Relaxed structures: HgZnSeTe

In HgZnSeTe, every Zn atom was replaced by Mg, Mn or Cd. Each began in the structure of HgZnSeTe, and the atoms and the lattice relaxed within its symmetry.

HgZnSeTe (P-4m2), relaxed in PBEsol (VASP):
{"group": "P-4m2", "cell": {"a": 4.302, "c": 12.203}, "sites": [["Hg", "2e", 0, 0, 0.2683], ["Se", "2g", 0, 0.5, 0.3973], ["Te", "2g", 0, 0.5, 0.8772], ["Zn", "1b", 0.5, 0.5, 0], ["Zn", "1c", 0.5, 0.5, 0.5]]}

HgMgSeTe (P-4m2), relaxed in PBEsol (VASP):
{"group": "P-4m2", "cell": {"a": 4.462, "c": 12.285}, "sites": [["Hg", "2e", 0, 0, 0.2714], ["Mg", "1b", 0.5, 0.5, 0], ["Mg", "1c", 0.5, 0.5, 0.5], ["Se", "2g", 0, 0.5, 0.3929], ["Te", "2g", 0, 0.5, 0.8665]]}

HgMnSeTe (P-4m2), spin-polarized, not the ground state, relaxed in PBEsol (VASP):
{"group": "P-4m2", "cell": {"a": 4.385, "c": 12.137}, "sites": [["Hg", "2e", 0, 0, 0.2698], ["Mn", "1b", 0.5, 0.5, 0], ["Mn", "1c", 0.5, 0.5, 0.5], ["Se", "2g", 0, 0.5, 0.397], ["Te", "2g", 0, 0.5, 0.8746]]}

HgCdSeTe (P-4m2), relaxed in PBEsol (VASP):
{"group": "P-4m2", "cell": {"a": 4.478, "c": 12.546}, "sites": [["Cd", "1b", 0.5, 0.5, 0], ["Cd", "1c", 0.5, 0.5, 0.5], ["Hg", "2e", 0, 0, 0.2675], ["Se", "2g", 0, 0.5, 0.3857], ["Te", "2g", 0, 0.5, 0.8666]]}

HgCdSeTe (P-4m2), held on the lattice of HgZnSeTe, relaxed in r2SCAN (VASP):
{"group": "P-4m2", "cell": {"a": 4.335, "c": 12.286}, "sites": [["Cd", "1b", 0.5, 0.5, 0], ["Cd", "1c", 0.5, 0.5, 0.5], ["Hg", "2e", 0, 0, 0.2683], ["Se", "2g", 0, 0.5, 0.3864], ["Te", "2g", 0, 0.5, 0.8664]]}

HgCdSeTe (P-4m2), held on the lattice of HgZnSeTe, relaxed in PBEsol (VASP):
{"group": "P-4m2", "cell": {"a": 4.305, "c": 12.197}, "sites": [["Cd", "1b", 0.5, 0.5, 0], ["Cd", "1c", 0.5, 0.5, 0.5], ["Hg", "2e", 0, 0, 0.2682], ["Se", "2g", 0, 0.5, 0.3862], ["Te", "2g", 0, 0.5, 0.8667]]}
